In5GaAl4P6Sb4 (Cm)

This crystal was modelled from In3Al2P3Sb2 (R3m; itself made from InP by substitution) by replacing 16.7% of the In by Ga in an ordered pattern.

VASP relaxed the cell in r2SCAN, with PBE PAW potentials (Al, P, Ga_d, In_d, Sb), a 450 eV cutoff, Gaussian smearing of 0.02 eV. A copy was also relaxed with PBEsol (VASP) and the machine-learned potential PET-OMat-S.

Computing times, on virtual CPUs of a shared Intel Xeon server
Method | k-points | One run
r2SCAN (VASP) | 5×3×5 | 3.9 min on 8 CPUs
PBEsol (VASP) | 5×3×5 | 3.8 min on 4 CPUs
HSE06 (VASP) | 3×2×3 | 9.9 min on 16 CPUs
PET-OMat-S | n/a | under 1 s on 1 CPU
One run is the wall time to compute the 20-atom cell from scratch, at fixed geometry with those k-points, plus any analysis of its bands, orbitals and charges, which differs between methods.

The formation energy's elemental references include orthorhombic P.

The crystal is monoclinic (Cm). Its primitive cell in extended XYZ format, in Å:
20
Lattice="2.1108 -3.6561 0 6.288 3.6304 -0.0073 -2.1187 1.2142 17.2988" pbc="T T T"
Al 2.062 -1.247 13.939
Al 4.21 2.43 13.972
Al 4.208 2.429 3.467
Al 2.087 -1.233 3.445
P -0.006 -0.003 7.519
P 4.186 -0.021 7.544
P 6.291 1.195 4.132
P 2.095 1.21 4.088
P 4.281 2.472 1.113
P 2.02 -1.271 1.08
Ga 0.001 0 0.395
In 4.202 -0.011 0.35
In -0.005 -0.003 10.041
In 4.194 -0.016 10.084
In 6.285 1.191 6.693
In 2.097 1.211 6.67
Sb 6.278 1.187 14.999
Sb 2.081 1.201 14.836
Sb 2.068 -1.243 11.289
Sb 4.189 2.418 11.312

Property | r2SCAN | PBEsol | PET-OMat-S
Formation energy (eV/atom) | −0.310 | −0.162 | −0.199
Volume per atom (Å³) | 26.51 | 26.22 | 27.16
Bulk modulus (GPa) | n/a | n/a | 53

It has no band gap in r2SCAN.

At 0 K, PET-OMat-S finds no imaginary vibration in a supercell of 40 atoms. Its r2SCAN energy of mixing from In3Al2P3Sb2 and Ga3Al2P3Sb2 in the R3m structure is +13 meV/atom.